Computed properties of ScSb3SeTe5 (Cm)

This crystal was derived from BiSb3SeTe5 (Cm; itself made from Sb2Te3 by substitution) by replacing Bi by Sc.

Structure relaxed by PBE+D3(BJ) in the program VASP.

Computing times, on virtual CPUs of a shared server
Method | k-points | One run
PBE+D3(BJ) (VASP) | 8×8×3 | 3.6 min on 8 CPUs
One run is the wall time to compute the 10-atom cell from scratch, at fixed geometry with those k-points, plus any analysis of its bands, orbitals and charges, which differs between methods.

Spin-orbit coupling is left out of the properties listed below, though the crystal holds Te. In PBE+D3(BJ), the conduction edge lies off the points of symmetry and was only roughly located, which at times puts the electron mass 10% or more off.

Property | PBE+D3(BJ)
Band gap (eV) | 0.36
Formation energy (eV/atom) | −0.376
Volume per atom (Å³) | 29.15
Harmonic-mean electron mass (m_e) | 0.237

In PBE+D3(BJ) the gap is indirect; the valence edge is mainly Te p.

The crystal is monoclinic (Cm). Its primitive cell in extended XYZ format, in Å:
10
Lattice="7.2026 -2.0474 0.0253 7.2026 2.0474 0.0253 -0.8864 0 9.8815" pbc="T T T"
Se 9.278 0 0.054
Sb 14.002 0 1.937
Sb -0.562 0 7.842
Sb 10.399 0 8.18
Te 11.491 0 3.41
Te 1.954 0 6.449
Te 5.591 0 6.137
Te 8.279 0 3.639
Te 5.3 0 0.298
Sc 2.748 0 1.833

Sc has 1 Sb at 3.15, 2 Se at 2.81 and 5 Te at 2.98 to 3.19 Å.